Orthorhombic Tb2NiB10 from first principles

The starting structure is Materials Project mp-1208523.

VASP relaxed the atoms and the lattice in PBE, with PBE PAW potentials (B, Ni_pv, Tb_3), a 520 eV cutoff, Gaussian smearing of 0.1 eV and 5×3×7 k-points along the computed cell's own vectors. The spins are collinear and spin–orbit coupling is left out, so no moment has an orbital part. An atom's moment is the part within a sphere round it, so the atoms' moments needn't add up to the cell's.

Computing times, on virtual CPUs of a shared server
Method | k-points | Work | Runs | Total CPU time
PBE (VASP) | 5×3×7 | 1 cell of 26 atoms, relaxed | 3 | 58 min
A total includes any relaxation, mostly from another method's geometry, and further runs for band edges, spin states, other properties or references, whose cells and meshes can differ.

The 4f electrons of Tb are frozen in the core, as in Tb³⁺, so no computed moment includes theirs. By Hund's rules the free ion has 9 μB, from spin and orbit together, and a crystal's field can lower that. The PBE formation energy is against the pure elements, each relaxed by the same method, and has no fitted corrections. In a test on known compounds, such values lay typically 0.05 eV per atom from measured enthalpies, and over 0.18 in one case of ten. It doesn't show whether the crystal is stable against other compounds.

The crystal is orthorhombic, Pbam (No. 55), with a = 5.547 Å, b = 11.102 Å, c = 4.149 Å. These and the sites are of the conventional cell, and the computed one has 26 atoms.

Element | Site | Position | Spin moment in PBE, without the 4f electrons of Tb (μB)
B | 4g | 0.3740, 0.0410, 0 | 0.00
B | 4g | 0.3412, 0.1983, 0 | 0.00
B | 4g | 0.0292, 0.1863, 0 | 0.00
B | 8i | 0.2012, 0.1147, 0.3015 | 0.00
Ni | 2a | 0, 0, 0 | 0.00
Tb | 4h | 0.1858, 0.3622, 1/2 | 0.00

Property | Method and value
Net spin moment of the 26-atom cell, without the 4f electrons of Tb | PBE gives 0.00 μB
Formation energy | PBE gives −0.520 eV/atom
Volume | PBE gives 9.83 Å³ per atom

In PBE the state given has no atom with a moment of 0.1 μB or more, and no gap or one of under 0.1 eV. Its spins started with sizes of 1.5 μB on Ni. The crystal was first relaxed from a start with parallel spins, and one other pattern of signs was then tried at that geometry. That ended with much the same moments as the first. An order that wasn't tried may lie lower. The relaxation kept the symmetry of the atoms and their starting spins. Any distortions of under 0.02 Å were then averaged out.